Relaxed structures: K4Cu2PSb

In K4Cu2PSb, one K atom in 16 (site 1 of 2) was replaced by Cs or Ba. All runs used one cell of 32 atoms, in which the atoms and the lattice relaxed.

K4Cu2PSb (Amm2), relaxed in r2SCAN (VASP):
{"group": "Amm2", "cell": {"a": 6.139, "b": 10.228, "c": 7.514}, "sites": [["Cu", "4c", 0.2878, 0, 0.3236], ["K", "4d", 0, 0.1592, 0.0054], ["K", "4e", 0.5, 0.174, 0.6976], ["P", "2b", 0.5, 0, 0.0869], ["Sb", "2a", 0, 0, 0.5626]]}

Cs substituting for K (site 1 of 2) in K4Cu2PSb (Amm2), 1 in 16, relaxed in r2SCAN (VASP):
32
Lattice="-6.1605 -0.1447 7.5262 -6.1605 0.1447 -7.5262 0 -10.3384 0.1975" pbc="T T T"
Sb -6.161 -9.995 -4.121
K -6.161 -6.603 -3.744
Cs -6.161 -3.261 -3.693
Cu -7.879 -10.255 -2.282
Cu -4.442 -10.255 -2.282
K -9.203 -7.023 -1.386
K -3.118 -7.023 -1.386
K -9.264 -3.454 -1.364
K -3.057 -3.454 -1.364
P -9.164 -0.075 -0.69
P -3.157 -0.075 -0.69
Sb -6.161 -5.175 -0.386
K -6.161 -1.628 0.03
K -6.161 -8.66 0.132
Cu -7.863 -5.251 1.447
Cu -4.458 -5.251 1.447
Cu -10.46 -5.234 1.436
Cu -1.861 -5.234 1.436
K -9.221 -1.864 2.312
K -3.1 -1.864 2.312
K -9.218 -8.603 2.42
K -3.103 -8.603 2.42
P -9.157 -5.266 3.221
P -3.164 -5.266 3.221
Sb -6.161 -10.372 3.544
K -6.161 -3.556 3.829
K -6.161 -6.848 3.908
Cu -7.985 -0.138 5.087
Cu -4.336 -0.138 5.087
Sb -6.161 -5.265 7.252
K -6.161 -1.699 7.466
K -6.161 -8.777 7.596

Cs substituting for K (site 1 of 2) in K4Cu2PSb (Amm2), 1 in 16, relaxed in PBEsol (VASP):
32
Lattice="-6.091 -0.1264 7.4704 -6.091 0.1264 -7.4704 0 -10.2581 0.1725" pbc="T T T"
Sb -6.091 -9.96 -4.136
K -6.091 -6.596 -3.72
Cs -6.091 -3.267 -3.689
Cu -7.775 -10.191 -2.281
Cu -4.407 -10.191 -2.281
K -9.104 -6.966 -1.383
K -3.078 -6.966 -1.383
K -9.157 -3.407 -1.367
K -3.025 -3.407 -1.367
P -9.063 -0.063 -0.667
P -3.119 -0.063 -0.667
Sb -6.091 -5.132 -0.428
K -6.091 -1.628 0.021
K -6.091 -8.579 0.123
Cu -10.353 -5.192 1.41
Cu -7.758 -5.207 1.424
Cu -4.424 -5.207 1.424
Cu -1.829 -5.192 1.41
K -9.116 -1.842 2.292
K -3.066 -1.842 2.292
K -9.115 -8.52 2.389
K -3.067 -8.52 2.389
P -9.055 -5.212 3.195
P -3.127 -5.212 3.195
Sb -6.091 -10.286 3.47
K -6.091 -3.509 3.792
K -6.091 -6.8 3.864
Cu -7.887 -0.12 5.05
Cu -4.295 -0.12 5.05
Sb -6.091 -5.212 7.158
K -6.091 -1.688 7.415
K -6.091 -8.684 7.53

Ba substituting for K (site 1 of 2) in K4Cu2PSb (Amm2), 1 in 16, relaxed in r2SCAN (VASP):
32
Lattice="-6.0741 0.1204 7.5721 -6.0741 -0.1204 -7.5721 0 -10.2154 -0.1658" pbc="T T T"
Sb -6.074 -0.216 -4.427
K -6.074 -7.09 -3.793
Ba -6.074 -3.641 -3.646
Cu -7.718 -0.093 -2.509
Cu -4.43 -0.093 -2.509
K -9.094 -6.847 -1.605
K -3.054 -6.847 -1.605
K -9.17 -3.312 -1.5
K -2.978 -3.312 -1.5
P -9.001 -10.187 -0.878
P -3.147 -10.187 -0.878
Sb -6.074 -5.119 -0.257
K -6.074 -8.625 -0.115
K -6.074 -1.625 0.042
Cu -10.709 -5.05 1.294
Cu -8.091 -5.055 1.31
Cu -4.058 -5.055 1.31
Cu -1.44 -5.05 1.294
K -9.149 -8.316 2.09
K -2.999 -8.316 2.09
K -9.074 -1.684 2.211
K -3.075 -1.684 2.211
P -9.392 -4.96 3.1
P -2.756 -4.96 3.1
Sb -6.074 0.047 3.362
K -6.074 -6.678 3.515
K -6.074 -3.473 3.584
Cu -7.908 -10.106 4.924
Cu -4.24 -10.106 4.924
Sb -6.074 -5.064 6.806
K -6.074 -8.529 7.268
K -6.074 -1.588 7.428

Ba substituting for K (site 1 of 2) in K4Cu2PSb (Amm2), 1 in 16, relaxed in PBEsol (VASP):
32
Lattice="-6.0094 0.1177 7.5175 -6.0094 -0.1177 -7.5175 0 -10.1581 -0.1619" pbc="T T T"
Sb -6.009 -0.23 -4.419
K -6.009 -7.073 -3.757
Ba -6.009 -3.623 -3.636
Cu -7.614 -0.101 -2.484
Cu -4.405 -0.101 -2.484
K -8.996 -6.81 -1.587
K -3.022 -6.81 -1.587
K -9.066 -3.274 -1.489
K -2.953 -3.274 -1.489
P -8.902 -10.122 -0.857
P -3.117 -10.122 -0.857
Sb -6.009 -5.083 -0.284
K -6.009 -8.56 -0.106
K -6.009 -1.624 0.037
Cu -10.621 -5.023 1.29
Cu -7.994 -5.031 1.302
Cu -4.024 -5.031 1.302
Cu -1.398 -5.023 1.29
K -9.051 -8.277 2.088
K -2.968 -8.277 2.088
K -8.979 -1.682 2.2
K -3.04 -1.682 2.2
P -9.299 -4.936 3.084
P -2.72 -4.936 3.084
Sb -6.009 0.046 3.317
K -6.009 -6.66 3.502
K -6.009 -3.44 3.56
Cu -7.821 -10.046 4.89
Cu -4.198 -10.046 4.89
Sb -6.009 -5.025 6.731
K -6.009 -8.461 7.227
K -6.009 -1.581 7.373
